SrCaAgP (F-43m)

This crystal was derived from SrCaAgSb (F-43m) by replacing Sb by P.

How was it computed?
We optimised the atoms and lattice with plane-wave r2SCAN in VASP, keeping the symmetry. We then ran the hybrid B3PW91 (VASP) on the result. For comparison we relaxed it with PBEsol (VASP) and the machine-learned potential MACE-MPA-0.

Computing times, on virtual CPUs of a shared AMD EPYC server
Method | k-points | One run
r2SCAN (VASP) | 7×7×7 | not given
r2SCAN (GPAW) | 7×7×7 | 2 min on 2 CPUs
PBEsol (VASP) | 7×7×7 | not given
MS2 (GPAW) | 7×7×7 | 2.3 min on 2 CPUs
B3PW91 (VASP) | 4×4×4 | not given
HSE06 (VASP) | 4×4×4 | not given
MACE-MPA-0 | n/a | under 1 s on 1 CPU
One run is the wall time to compute the 4-atom cell from scratch, at fixed geometry with those k-points, plus any analysis of its bands, orbitals and charges, which differs between methods.

The B3PW91 k-mesh misses a band edge, which was reached by a step of 0.29 eV along the r2SCAN bands. The formation energy's elemental references include orthorhombic P. B3PW91 is Becke's global hybrid of three parameters, with PW91 correlation.

Where are the atoms?
The crystal is cubic (F-43m). Its primitive cell in fractional coordinates:
a, b, c = 5.209, 5.209, 5.209 Å; α, β, γ = 60°, 60°, 60°
Ca 0.5 0.5 0.5
Sr 0 0 0
Ag 0.75 0.75 0.75
P 0.25 0.25 0.25

What does the calculation predict?
Property | r2SCAN | PBEsol | MACE-MPA-0 | B3PW91
Band gap (eV) | 0.20 | 0.00 | n/a | 0.62
Formation energy (eV/atom) | −0.724 | −0.643 | −0.618 | n/a
Volume per atom (Å³) | 24.99 | 24.06 | 25.71 | n/a
Bulk modulus (GPa) | n/a | 48 | 34 | n/a
Shear modulus (GPa) | n/a | 28 | 11 | n/a
Debye temperature from elasticity (K) | n/a | 281 | 184 | n/a
Highest TO phonon at Γ (cm⁻¹) | 161 | 163 | 141 | n/a

What is known of its stability?
At 0 K, r2SCAN finds no imaginary vibration at the zone centre.